Tetragonal Ru4Au from first principles

This crystal was derived from Pt4Au (I4/m) by replacing Pt by Ru.

Method
r2SCAN: meta-GGA DFT, gave the structure
HISS: hybrid DFT, relaxed for itself
PBEsol: plane-wave DFT, relaxed for itself
PET-OMat-S: machine-learned potential, relaxed for itself

Computing times, on virtual CPUs of a shared AMD EPYC server
Method | k-points | One run
r2SCAN | 11×11×11 | 74 s on 1 CPU
PBEsol | 11×11×11 | 44 s on 1 CPU
r2SCAN+rVV10 | 11×11×11 | 49 s on 1 CPU
HISS | 9×9×9 | 66 s on 6 CPUs
PET-OMat-S | n/a | under 1 s on 1 CPU
PBEsol+DMFT (w2dynamics) | 10×10×10 | not given
One run is the wall time to compute the 5-atom cell from scratch, at fixed geometry with those k-points, plus any analysis of its bands, orbitals and charges, which differs between methods. DMFT's k-points and times are for primitive cells, which can have fewer atoms, and one run covers its bands and all the iterations of its loop.

HISS tends to make a metal's bands too wide and its moments too large, so a GGA is often nearer to measurement. HISS is a doubly range-separated hybrid on PBE, with exact exchange only at middle range. The density of states is a broadened average over interpolated bands, and can be 20% or more from the value at the Fermi level itself.

Structure
data_Ru4Au
_symmetry_space_group_name_H-M 'I4/m'
_symmetry_Int_Tables_number 87
_cell_length_a 6.1
_cell_length_b 6.1
_cell_length_c 3.824
_cell_angle_alpha 90
_cell_angle_beta 90
_cell_angle_gamma 90
loop_
_atom_site_label
_atom_site_fract_x
_atom_site_fract_y
_atom_site_fract_z
Ru1 0.1939 0.4111 0
Au1 0 0 0

Stability
At 0 K, PBEsol finds no imaginary vibration at the zone centre. In r2SCAN it is unstable against its elements.

Properties
Property | r2SCAN | HISS | PBEsol | PET-OMat-S
Formation energy (eV/atom) | 0.293 | n/a | 0.273 | 0.290
Volume per atom (Å³) | 14.23 | 13.80 | 14.00 | 14.54
Bulk modulus (GPa) | 285 | n/a | 299 | 252
Density of states at E_F (states/eV per atom) | 1.13 | 0.69 | 1.16 | n/a
Shear modulus (GPa) | 151 | n/a | 162 | 137
Debye temperature from elasticity (K) | 449 | n/a | 464 | 429
Highest phonon at Γ (cm⁻¹) | n/a | n/a | 222 | 217

It has no band gap in r2SCAN, and the states at the Fermi level are mainly Ru d. It has none in HISS either. Dynamical mean-field theory (PBEsol+DMFT in w2dynamics; U = 4.7 eV and J = 0.62 eV on Ru d) describes the paramagnet at 600 K. Such results depend on U and J. The paramagnet is a Fermi liquid. It has a mass enhancement of 1.3 and no large unscreened d moment.